Relaxed structures: TiZr2S3Se3

In TiZr2S3Se3, every Ti atom was replaced by V, Ge, Hf or W. Each began in the structure of TiZr2S3Se3, and the atoms and the lattice relaxed within its symmetry.

TiZr2S3Se3 (P3m1), relaxed in r2SCAN+rVV10:
{"group": "P3m1", "cell": {"a": 3.656, "c": 17.943}, "sites": [["S", "1c", "2/3", "1/3", 0.0862], ["S", "1c", "2/3", "1/3", 0.4087], ["S", "1c", "2/3", "1/3", 0.7471], ["Se", "1a", 0, 0, 0.2542], ["Se", "1a", 0, 0, 0.5756], ["Se", "1a", 0, 0, 0.9147], ["Ti", "1b", "1/3", "2/3", 0.3392], ["Zr", "1b", "1/3", "2/3", 0.0067], ["Zr", "1b", "1/3", "2/3", 0.6676]]}

TiZr2S3Se3 (P3m1), relaxed in rVV10:
{"group": "P3m1", "cell": {"a": 3.688, "c": 17.904}, "sites": [["S", "1c", "2/3", "1/3", 0.0875], ["S", "1c", "2/3", "1/3", 0.4097], ["S", "1c", "2/3", "1/3", 0.7483], ["Se", "1a", 0, 0, 0.2524], ["Se", "1a", 0, 0, 0.5739], ["Se", "1a", 0, 0, 0.9131], ["Ti", "1b", "1/3", "2/3", 0.3398], ["Zr", "1b", "1/3", "2/3", 0.0072], ["Zr", "1b", "1/3", "2/3", 0.668]]}

VZr2S3Se3 (P3m1), spin-polarized, unstable to distortion according to a learned potential, relaxed in r2SCAN+rVV10:
{"group": "P3m1", "cell": {"a": 3.631, "c": 17.832}, "sites": [["S", "1c", "2/3", "1/3", 0.0883], ["S", "1c", "2/3", "1/3", 0.4071], ["S", "1c", "2/3", "1/3", 0.7465], ["Se", "1a", 0, 0, 0.2557], ["Se", "1a", 0, 0, 0.5727], ["Se", "1a", 0, 0, 0.9146], ["V", "1b", "1/3", "2/3", 0.3415], ["Zr", "1b", "1/3", "2/3", 0.0077], ["Zr", "1b", "1/3", "2/3", 0.6658]]}

VZr2S3Se3 (P3m1), spin-polarized, unstable to distortion according to a learned potential, relaxed in rVV10:
{"group": "P3m1", "cell": {"a": 3.657, "c": 17.806}, "sites": [["S", "1c", "2/3", "1/3", 0.0899], ["S", "1c", "2/3", "1/3", 0.4086], ["S", "1c", "2/3", "1/3", 0.7477], ["Se", "1a", 0, 0, 0.2545], ["Se", "1a", 0, 0, 0.5708], ["Se", "1a", 0, 0, 0.9129], ["V", "1b", "1/3", "2/3", 0.3412], ["Zr", "1b", "1/3", "2/3", 0.0083], ["Zr", "1b", "1/3", "2/3", 0.6661]]}

GeZr2S3Se3 (P3m1), relaxed in rVV10:
{"group": "P3m1", "cell": {"a": 3.707, "c": 17.882}, "sites": [["Ge", "1b", "1/3", "2/3", 0.338], ["S", "1c", "2/3", "1/3", 0.086], ["S", "1c", "2/3", "1/3", 0.415], ["S", "1c", "2/3", "1/3", 0.7477], ["Se", "1a", 0, 0, 0.2533], ["Se", "1a", 0, 0, 0.5739], ["Se", "1a", 0, 0, 0.9124], ["Zr", "1b", "1/3", "2/3", 0.0061], ["Zr", "1b", "1/3", "2/3", 0.6677]]}

HfZr2S3Se3 (P3m1), relaxed in r2SCAN+rVV10:
{"group": "P3m1", "cell": {"a": 3.717, "c": 18.117}, "sites": [["Hf", "1b", "1/3", "2/3", 0.3373], ["S", "1c", "2/3", "1/3", 0.0814], ["S", "1c", "2/3", "1/3", 0.4132], ["S", "1c", "2/3", "1/3", 0.7479], ["Se", "1a", 0, 0, 0.2492], ["Se", "1a", 0, 0, 0.5811], ["Se", "1a", 0, 0, 0.9147], ["Zr", "1b", "1/3", "2/3", 0.0044], ["Zr", "1b", "1/3", "2/3", 0.6708]]}

HfZr2S3Se3 (P3m1), relaxed in rVV10:
{"group": "P3m1", "cell": {"a": 3.751, "c": 18.056}, "sites": [["Hf", "1b", "1/3", "2/3", 0.3377], ["S", "1c", "2/3", "1/3", 0.0826], ["S", "1c", "2/3", "1/3", 0.4146], ["S", "1c", "2/3", "1/3", 0.7492], ["Se", "1a", 0, 0, 0.2473], ["Se", "1a", 0, 0, 0.5795], ["Se", "1a", 0, 0, 0.913], ["Zr", "1b", "1/3", "2/3", 0.0048], ["Zr", "1b", "1/3", "2/3", 0.6713]]}

WZr2S3Se3 (P3m1), unstable to distortion according to a learned potential, relaxed in rVV10:
{"group": "P3m1", "cell": {"a": 3.637, "c": 17.988}, "sites": [["S", "1c", "2/3", "1/3", 0.0888], ["S", "1c", "2/3", "1/3", 0.4136], ["S", "1c", "2/3", "1/3", 0.7489], ["Se", "1a", 0, 0, 0.2501], ["Se", "1a", 0, 0, 0.5727], ["Se", "1a", 0, 0, 0.9124], ["W", "1b", "1/3", "2/3", 0.3389], ["Zr", "1b", "1/3", "2/3", 0.0069], ["Zr", "1b", "1/3", "2/3", 0.6676]]}

HfZr2S3Se3 (P3m1), held on the lattice of TiZr2S3Se3, relaxed in r2SCAN+rVV10:
{"group": "P3m1", "cell": {"a": 3.657, "c": 17.936}, "sites": [["Hf", "1b", "1/3", "2/3", 0.3372], ["S", "1c", "2/3", "1/3", 0.0836], ["S", "1c", "2/3", "1/3", 0.4152], ["S", "1c", "2/3", "1/3", 0.75], ["Se", "1a", 0, 0, 0.2471], ["Se", "1a", 0, 0, 0.579], ["Se", "1a", 0, 0, 0.9126], ["Zr", "1b", "1/3", "2/3", 0.0043], ["Zr", "1b", "1/3", "2/3", 0.6707]]}

HfZr2S3Se3 (P3m1), held on the lattice of TiZr2S3Se3, relaxed in rVV10:
{"group": "P3m1", "cell": {"a": 3.689, "c": 17.898}, "sites": [["Hf", "1b", "1/3", "2/3", 0.3376], ["S", "1c", "2/3", "1/3", 0.0848], ["S", "1c", "2/3", "1/3", 0.4166], ["S", "1c", "2/3", "1/3", 0.7513], ["Se", "1a", 0, 0, 0.2453], ["Se", "1a", 0, 0, 0.5775], ["Se", "1a", 0, 0, 0.911], ["Zr", "1b", "1/3", "2/3", 0.0047], ["Zr", "1b", "1/3", "2/3", 0.6712]]}
